Relaxed structures: HfTi2C2N

One point defect at a time was put into HfTi2C2N: C vacancy (next to 6 Ti); N-on-C antisite (next to 6 Ti). The perfect cell has 54 atoms. Its lattice was held, and the atoms relaxed.

A neutral C vacancy (next to 6 Ti) in HfTi2C2N (P3m1), 54-atom cell, relaxed in r2SCAN:
{"group": "R3m", "cell": {"a": 9.37, "c": 22.839}, "sites": [["C", "3a", 0, 0, 0.1651], ["C", "3a", 0, 0, 0.4992], ["C", "9b", 0.2208, 0.1104, 0.9413], ["C", "9b", 0.2216, 0.4431, 0.9417], ["C", "9b", 0.2219, 0.1109, 0.6088], ["C", "18c", 0.0004, 0.3322, 0.8321], ["Hf", "3a", 0, 0, 0.3332], ["Hf", "3a", 0, 0, 0.6661], ["Hf", "3a", 0, 0, 0.9981], ["Hf", "18c", 0.0003, 0.3343, 0.3325], ["N", "9b", 0.1087, 0.5544, 0.0592], ["N", "9b", 0.1103, 0.2207, 0.7256], ["N", "9b", 0.1109, 0.2217, 0.0582], ["Ti", "9b", 0.0981, 0.549, 0.556], ["Ti", "9b", 0.1105, 0.5553, 0.887], ["Ti", "9b", 0.1108, 0.5554, 0.2204], ["Ti", "9b", 0.214, 0.428, 0.4446], ["Ti", "9b", 0.222, 0.444, 0.7817], ["Ti", "9b", 0.2221, 0.4441, 0.1152]]}

A neutral C vacancy (next to 6 Ti) in HfTi2C2N (P3m1), 54-atom cell, relaxed in PBEsol:
{"group": "R3m", "cell": {"a": 9.304, "c": 22.67}, "sites": [["C", "3a", 0, 0, 0.1653], ["C", "3a", 0, 0, 0.4993], ["C", "9b", 0.2208, 0.1104, 0.9407], ["C", "9b", 0.2216, 0.4432, 0.9413], ["C", "9b", 0.2219, 0.111, 0.6083], ["C", "18c", 0.0004, 0.3324, 0.8323], ["Hf", "3a", 0, 0, 0.3336], ["Hf", "3a", 0, 0, 0.6663], ["Hf", "3a", 0, 0, 0.9983], ["Hf", "18c", 0.0003, 0.3342, 0.3327], ["N", "9b", 0.1087, 0.5544, 0.0596], ["N", "9b", 0.1103, 0.2206, 0.7261], ["N", "9b", 0.1108, 0.2217, 0.0587], ["Ti", "9b", 0.0984, 0.5492, 0.5559], ["Ti", "9b", 0.1106, 0.5553, 0.2203], ["Ti", "9b", 0.1108, 0.5554, 0.887], ["Ti", "9b", 0.2143, 0.4286, 0.4443], ["Ti", "9b", 0.2219, 0.4439, 0.7814], ["Ti", "9b", 0.2221, 0.4441, 0.1148]]}

A neutral N-on-C antisite (next to 6 Ti) in HfTi2C2N (P3m1), 54-atom cell, relaxed in r2SCAN:
{"group": "R3m", "cell": {"a": 9.37, "c": 22.839}, "sites": [["C", "3a", 0, 0, 0.1654], ["C", "3a", 0, 0, 0.4988], ["C", "9b", 0.2217, 0.1109, 0.9418], ["C", "9b", 0.2218, 0.4437, 0.942], ["C", "9b", 0.2222, 0.1111, 0.6088], ["C", "18c", 0.0009, 0.3341, 0.4987], ["Hf", "3a", 0, 0, 0.3322], ["Hf", "3a", 0, 0, 0.6659], ["Hf", "3a", 0, 0, 0.9988], ["Hf", "18c", 0, 0.3332, 0.3322], ["N", "3a", 0, 0, 0.8311], ["N", "9b", 0.1097, 0.5549, 0.0586], ["N", "9b", 0.111, 0.222, 0.7252], ["N", "9b", 0.1111, 0.2221, 0.0582], ["Ti", "9b", 0.11, 0.555, 0.5536], ["Ti", "9b", 0.1108, 0.2217, 0.5538], ["Ti", "9b", 0.111, 0.2221, 0.2202], ["Ti", "9b", 0.2207, 0.4413, 0.4487], ["Ti", "9b", 0.2219, 0.1109, 0.4484], ["Ti", "9b", 0.222, 0.111, 0.1148]]}

A neutral N-on-C antisite (next to 6 Ti) in HfTi2C2N (P3m1), 54-atom cell, relaxed in PBEsol:
{"group": "R3m", "cell": {"a": 9.304, "c": 22.67}, "sites": [["C", "3a", 0, 0, 0.1656], ["C", "3a", 0, 0, 0.4989], ["C", "9b", 0.2218, 0.1109, 0.9414], ["C", "9b", 0.2219, 0.4438, 0.9415], ["C", "9b", 0.2222, 0.4444, 0.275], ["C", "18c", 0.0007, 0.3339, 0.4989], ["Hf", "3a", 0, 0, 0.3324], ["Hf", "3a", 0, 0, 0.666], ["Hf", "3a", 0, 0, 0.9991], ["Hf", "18c", 0.0002, 0.3335, 0.999], ["N", "3a", 0, 0, 0.8315], ["N", "9b", 0.1099, 0.5549, 0.059], ["N", "9b", 0.111, 0.2219, 0.7256], ["N", "9b", 0.1111, 0.5556, 0.7253], ["Ti", "9b", 0.1108, 0.5554, 0.5535], ["Ti", "9b", 0.1109, 0.2219, 0.5537], ["Ti", "9b", 0.111, 0.2221, 0.2202], ["Ti", "9b", 0.2211, 0.4422, 0.4484], ["Ti", "9b", 0.222, 0.111, 0.448], ["Ti", "9b", 0.2221, 0.1111, 0.1146]]}
